Relaxed structures: Li2BaAs2

One point defect at a time was put into Li2BaAs2: Li vacancy; Li-on-As antisite. The perfect cell has 45 atoms. Its lattice was held, and the atoms relaxed.

Li2BaAs2 (I4/mmm), relaxed in r2SCAN:
{"group": "I4/mmm", "cell": {"a": 4.547, "c": 10.667}, "sites": [["As", "4e", 0, 0, 0.3814], ["Ba", "2a", 0, 0, 0], ["Li", "4d", 0, 0.5, 0.25]]}

Li2BaAs2 (I4/mmm), relaxed in PBEsol:
{"group": "I4/mmm", "cell": {"a": 4.494, "c": 10.536}, "sites": [["As", "4e", 0, 0, 0.3805], ["Ba", "2a", 0, 0, 0], ["Li", "4d", 0, 0.5, 0.25]]}

Li2BaAs2 (I4/mmm), relaxed in r2SCAN+SOC:
{"group": "I4/mmm", "cell": {"a": 4.546, "c": 10.668}, "sites": [["As", "4e", 0, 0, 0.3814], ["Ba", "2a", 0, 0, 0], ["Li", "4d", 0, 0.5, 0.25]]}

A neutral Li vacancy in Li2BaAs2 (I4/mmm), 45-atom cell, relaxed in r2SCAN:
{"group": "I-4m2", "cell": {"a": 13.64, "c": 10.667}, "sites": [["As", "4f", 0, 0.5, 0.1322], ["As", "8i", 0, 0.1676, 0.1324], ["As", "8i", 0, 0.1709, 0.3674], ["As", "16j", 0.1659, 0.3327, 0.8678], ["Ba", "2d", 0, 0.5, 0.75], ["Ba", "8h", 0.1667, 0.3333, 0.25], ["Ba", "8i", 0, 0.1603, 0.7364], ["Li", "2a", 0, 0, 0], ["Li", "8g", 0.1652, 0.1652, 0], ["Li", "8g", 0.1674, 0.1674, 0.5], ["Li", "8i", 0, 0.3312, 0.9968], ["Li", "8i", 0, 0.3356, 0.4991]]}

A neutral Li vacancy in Li2BaAs2 (I4/mmm), 45-atom cell, relaxed in PBEsol:
{"group": "I-4m2", "cell": {"a": 13.483, "c": 10.536}, "sites": [["As", "4f", 0, 0.5, 0.1311], ["As", "8i", 0, 0.1675, 0.1324], ["As", "8i", 0, 0.1698, 0.3696], ["As", "16j", 0.1658, 0.3326, 0.8688], ["Ba", "2d", 0, 0.5, 0.75], ["Ba", "8h", 0.1667, 0.3333, 0.25], ["Ba", "8i", 0, 0.1607, 0.7363], ["Li", "2a", 0, 0, 0], ["Li", "8g", 0.1651, 0.1651, 0], ["Li", "8g", 0.1678, 0.8322, 0.5], ["Li", "8i", 0, 0.3314, 0.9971], ["Li", "8i", 0, 0.3355, 0.4995]]}

A neutral Li vacancy in Li2BaAs2 (I4/mmm), 45-atom cell, relaxed in r2SCAN+SOC:
{"group": "I-4m2", "cell": {"a": 13.639, "c": 10.668}, "sites": [["As", "4f", 0, 0.5, 0.1321], ["As", "8i", 0, 0.1677, 0.1324], ["As", "8i", 0, 0.1711, 0.3675], ["As", "16j", 0.1659, 0.3327, 0.8678], ["Ba", "2d", 0, 0.5, 0.75], ["Ba", "8h", 0.1667, 0.3333, 0.25], ["Ba", "8i", 0, 0.1601, 0.7364], ["Li", "2a", 0, 0, 0], ["Li", "8g", 0.1652, 0.1652, 0], ["Li", "8g", 0.1674, 0.1674, 0.5], ["Li", "8i", 0, 0.3313, 0.9969], ["Li", "8i", 0, 0.3357, 0.499]]}

A neutral Li-on-As antisite in Li2BaAs2 (I4/mmm), 45-atom cell, relaxed in r2SCAN:
{"group": "I4mm", "cell": {"a": 13.64, "c": 10.667}, "sites": [["As", "2a", 0, 0, 0.9574], ["As", "8c", 0.1664, 0.1664, 0.4514], ["As", "8c", 0.168, 0.168, 0.2142], ["As", "8d", 0, 0.3302, 0.7157], ["As", "8d", 0, 0.3334, 0.9527], ["Ba", "2a", 0, 0, 0.3347], ["Ba", "8c", 0.1697, 0.1697, 0.8416], ["Ba", "8d", 0, 0.334, 0.3276], ["Li", "2a", 0, 0, 0.7358], ["Li", "4b", 0, 0.5, 0.0797], ["Li", "8d", 0, 0.1611, 0.0877], ["Li", "8d", 0, 0.1709, 0.5687], ["Li", "16e", 0.1653, 0.3318, 0.5843]]}

A neutral Li-on-As antisite in Li2BaAs2 (I4/mmm), 45-atom cell, relaxed in PBEsol:
{"group": "I4mm", "cell": {"a": 13.483, "c": 10.536}, "sites": [["As", "2a", 0, 0, 0.9552], ["As", "8c", 0.1662, 0.1662, 0.4527], ["As", "8c", 0.168, 0.168, 0.2136], ["As", "8d", 0, 0.3303, 0.7155], ["As", "8d", 0, 0.3332, 0.9541], ["Ba", "2a", 0, 0, 0.3342], ["Ba", "8c", 0.1698, 0.1698, 0.8417], ["Ba", "8d", 0, 0.3341, 0.3269], ["Li", "2a", 0, 0, 0.7307], ["Li", "4b", 0, 0.5, 0.0802], ["Li", "8d", 0, 0.1614, 0.0876], ["Li", "8d", 0, 0.1715, 0.5696], ["Li", "16e", 0.1651, 0.3318, 0.5842]]}

A neutral Li-on-As antisite in Li2BaAs2 (I4/mmm), 45-atom cell, relaxed in r2SCAN+SOC:
{"group": "I4mm", "cell": {"a": 13.639, "c": 10.668}, "sites": [["As", "2a", 0, 0, 0.2908], ["As", "8c", 0.1664, 0.1664, 0.7848], ["As", "8c", 0.168, 0.168, 0.5475], ["As", "8d", 0, 0.3302, 0.0491], ["As", "8d", 0, 0.3334, 0.2861], ["Ba", "2a", 0, 0, 0.668], ["Ba", "8c", 0.1697, 0.1697, 0.1749], ["Ba", "8d", 0, 0.334, 0.6609], ["Li", "2a", 0, 0, 0.0692], ["Li", "4b", 0, 0.5, 0.4131], ["Li", "8d", 0, 0.1611, 0.421], ["Li", "8d", 0, 0.1708, 0.902], ["Li", "16e", 0.1653, 0.3318, 0.9176]]}
